Relaxed structures: Ge

One point defect at a time was put into pure Ge: Ge vacancy (site 1 of 2); C interstitial. The perfect cell has 32 atoms. Its lattice was held, and the atoms relaxed.

Ge (R-3), relaxed in rev-vdW-DF2 (CP2K):
{"group": "R-3", "cell": {"a": 10.095, "c": 5.998}, "sites": [["Ge", "6c", 0, 0, 0.2843], ["Ge", "18f", 0.0379, 0.7708, 0.2366]]}

A neutral Ge vacancy (site 1 of 2) in Ge (R-3), 32-atom cell, relaxed in PBE (GPAW):
{"group": "R3", "cell": {"a": 10.018, "c": 23.886}, "sites": [["Ge", "3a", 0, 0, 0.0685], ["Ge", "3a", 0, 0, 0.1839], ["Ge", "3a", 0, 0, 0.3173], ["Ge", "3a", 0, 0, 0.4265], ["Ge", "3a", 0, 0, 0.5746], ["Ge", "3a", 0, 0, 0.6819], ["Ge", "3a", 0, 0, 0.9595], ["Ge", "9b", 0.0077, 0.7827, 0.8062], ["Ge", "9b", 0.0273, 0.7629, 0.5566], ["Ge", "9b", 0.0273, 0.7616, 0.3104], ["Ge", "9b", 0.0356, 0.7644, 0.065], ["Ge", "9b", 0.0966, 0.4008, 0.1065], ["Ge", "9b", 0.1032, 0.3968, 0.3537], ["Ge", "9b", 0.1087, 0.3973, 0.604], ["Ge", "9b", 0.1109, 0.3809, 0.8529]]}

A neutral Ge vacancy (site 1 of 2) in Ge (R-3), 32-atom cell, relaxed in rev-vdW-DF2 (CP2K):
{"group": "R3", "cell": {"a": 10.095, "c": 23.991}, "sites": [["Ge", "3a", 0, 0, 0.0671], ["Ge", "3a", 0, 0, 0.1861], ["Ge", "3a", 0, 0, 0.3176], ["Ge", "3a", 0, 0, 0.4278], ["Ge", "3a", 0, 0, 0.5736], ["Ge", "3a", 0, 0, 0.682], ["Ge", "3a", 0, 0, 0.9579], ["Ge", "9b", 0.0127, 0.7932, 0.8066], ["Ge", "9b", 0.0267, 0.762, 0.5554], ["Ge", "9b", 0.0277, 0.7595, 0.0647], ["Ge", "9b", 0.0286, 0.7618, 0.3102], ["Ge", "9b", 0.1015, 0.3962, 0.3546], ["Ge", "9b", 0.1025, 0.3979, 0.1064], ["Ge", "9b", 0.1089, 0.396, 0.6041], ["Ge", "9b", 0.1089, 0.3828, 0.8536]]}

A neutral C interstitial in Ge (R-3), 32-atom cell, relaxed in PBE (GPAW):
33
Lattice="5.0092 -2.8921 -7.9619 -5.0092 -2.8921 -7.9619 0 5.7841 -7.9619" pbc="T T T"
Ge 0.001 0.103 -22.092
Ge 0.047 -0.108 -19.532
Ge 1.677 1.696 -19.009
Ge -1.319 -2.128 -16.798
Ge -0.902 2.431 -16.526
Ge 2.477 -0.212 -16.435
Ge -0.04 0.083 -16.224
Ge -1.184 -3.478 -14.566
Ge -2.522 2.703 -14.552
Ge 3.547 0.936 -14.454
Ge -0.04 0.168 -13.71
Ge 0.712 -2.178 -13.569
Ge -2.491 0.437 -13.441
Ge 1.573 2.018 -13.312
Ge -2.543 -3.197 -12.461
Ge 3.964 -0.609 -12.481
Ge -1.458 3.79 -12.494
C 0.844 -2.419 -11.642
Ge -4.062 0.476 -11.434
Ge 2.586 3.227 -11.35
Ge -0.978 -2.088 -10.803
Ge 2.046 -0.946 -10.844
Ge -0.908 2.448 -10.419
Ge -0.102 0.148 -10.105
Ge 1.109 3.494 -9.341
Ge 2.724 -2.744 -9.143
Ge -3.975 -0.543 -9.141
Ge 0.067 0.039 -7.587
Ge 1.728 1.937 -7.444
Ge 1.034 -2.283 -7.319
Ge -2.455 0.406 -7.337
Ge 0 0.024 -4.234
Ge 0.178 0.037 -1.663

A neutral C interstitial in Ge (R-3), 32-atom cell, relaxed in rev-vdW-DF2 (CP2K):
33
Lattice="5.0477 -2.9143 -7.9972 -5.0477 -2.9143 -7.9972 0 5.8286 -7.9972" pbc="T T T"
Ge -0.002 0.105 -22.198
Ge 0.051 -0.102 -19.617
Ge 1.68 1.723 -19.101
Ge -1.347 -2.135 -16.882
Ge -0.91 2.453 -16.608
Ge 2.495 -0.237 -16.511
Ge -0.041 0.089 -16.303
Ge -1.193 -3.504 -14.632
Ge -2.548 2.725 -14.627
Ge 3.589 0.935 -14.535
Ge -0.033 0.16 -13.772
Ge 0.716 -2.2 -13.624
Ge -2.494 0.451 -13.483
Ge 1.598 2.014 -13.362
Ge -1.481 3.839 -12.561
Ge -2.565 -3.243 -12.513
Ge 4.013 -0.61 -12.541
C 0.84 -2.432 -11.692
Ge -4.082 0.492 -11.471
Ge 2.605 3.234 -11.378
Ge -1.007 -2.09 -10.854
Ge 2.062 -0.94 -10.904
Ge -0.921 2.461 -10.482
Ge -0.105 0.156 -10.162
Ge 1.098 3.517 -9.367
Ge 2.745 -2.752 -9.188
Ge -3.978 -0.561 -9.178
Ge 0.078 0.034 -7.623
Ge 1.719 1.965 -7.445
Ge 1.042 -2.308 -7.343
Ge -2.462 0.393 -7.349
Ge 0.005 0.026 -4.264
Ge 0.181 0.037 -1.669
